Magnetic moments of Lu2CrFeO6 (P21/c)

The starting structure is that of Lu2FeCoO6 (P-1), with Co replaced by Cr. With the Lu_3 pseudopotential, Lu's bonds to O and F come out up to about 1% shorter than in all-electron runs with the same functional, and volumes up to 4% smaller.

VASP relaxed the atoms and the lattice in PBE+U, with PBE PAW potentials (O, Cr_pv, Fe_pv, Lu_3), a 520 eV cutoff, Gaussian smearing of 0.05 eV, U = 3.7 eV on Cr d, U = 5.3 eV on Fe d and 4×4×3 k-points along the computed cell's own vectors. r2SCAN was run once at that geometry, with no U, from the same starting spins. Its potential for Cr has the 3p shell in the core. The spins are collinear and spin–orbit coupling is left out, so no moment has an orbital part. An atom's moment is the part within a sphere round it, so the atoms' moments needn't add up to the cell's. In a test, such moments on V to Ni lay typically 0.2 to 0.4 μB from measured ordered moments. In a test, a search of spin orders like the one below ended with antiparallel spins for three in four known antiferromagnets, and with parallel ones for seven in eight ferromagnets.

Computing times, on virtual CPUs of a shared Intel Xeon server
Method | k-points | Work | Runs | Total CPU time
PBE+U (VASP) | 4×4×3 | 1 cell of 20 atoms, relaxed | 8 | 2.4 h
r2SCAN (VASP) | 4×4×3 | 1 cell of 20 atoms, fixed geometry | 1 | 40 min
A total includes any relaxation, mostly from another method's geometry, and further runs for band edges, spin states, other properties or references, whose cells and meshes can differ.

The PBE+U formation energy is against the pure elements, each relaxed by the same method but with no U on Cr or Fe. It includes the fitted corrections of Wang et al. (2021) that the Materials Project uses: −0.687 eV for each O, −1.999 eV for each Cr and −2.256 eV for each Fe. In a test on known compounds, such values lay typically 0.05 eV per atom from measured enthalpies, and over 0.18 in one case of ten. It doesn't show whether the crystal is stable against other compounds.

The crystal is monoclinic (P21/c). Its 20-atom cell in fractional coordinates:
a, b, c = 5.217, 5.554, 7.615 Å; α, β, γ = 90°, 90.02°, 90°
O 0.3723 0.9487 0.248
O 0.8723 0.5513 0.748
O 0.6277 0.0513 0.752
O 0.1277 0.4487 0.252
O 0.8126 0.8055 0.4346
O 0.3126 0.6945 0.9346
O 0.1874 0.1945 0.5654
O 0.6874 0.3055 0.0654
O 0.8103 0.8074 0.0646
O 0.3103 0.6926 0.5646
O 0.1897 0.1926 0.9354
O 0.6897 0.3074 0.4354
Cr 0 0.5 0.5
Cr 0.5 0 0
Fe 0.5 0 0.5
Fe 0 0.5 0
Lu 0.5226 0.5713 0.2504
Lu 0.0226 0.9287 0.7504
Lu 0.4774 0.4287 0.7496
Lu 0.9774 0.0713 0.2496

Spin moments in μB, in the same order of atoms:
PBE+U: 0.09 0.09 0.09 0.09 0.09 0.09 0.09 0.09 0.08 0.08 0.08 0.08 −2.81 −2.81 4.27 4.27 0.00 0.00 0.00 0.00
r2SCAN: 0.10 0.10 0.10 0.10 0.10 0.10 0.10 0.10 0.10 0.10 0.10 0.10 −2.70 −2.70 4.08 4.08 0.00 0.00 0.00 0.00

Property | Method and value
Net spin moment of the 20-atom cell | PBE+U gives 4.00 μB, r2SCAN gives 4.00 μB
Formation energy | PBE+U gives −3.081 eV/atom
Volume | PBE+U gives 11.03 Å³ per atom

In PBE+U the state given has antiparallel spins that don't cancel, and a gap at the computed k-points. Its spins started with sizes of 4 μB on Cr and 5 μB on Fe. The crystal was first relaxed from a start with parallel spins, and two other patterns of signs were then tried at that geometry. The lower lay 21 meV per atom of Cr or Fe below the first state, so it was relaxed in its turn and is the one given. The first had parallel spins, with a net moment of 16.00 μB for this cell. An order that wasn't tried may lie lower. The relaxation kept the symmetry of the atoms and their starting spins. Any distortions of under 0.02 Å were then averaged out. The crystal started in the space group P-1 and ended in P21/c. That change may belong to this one state at 0 K, and need not be seen in a sample.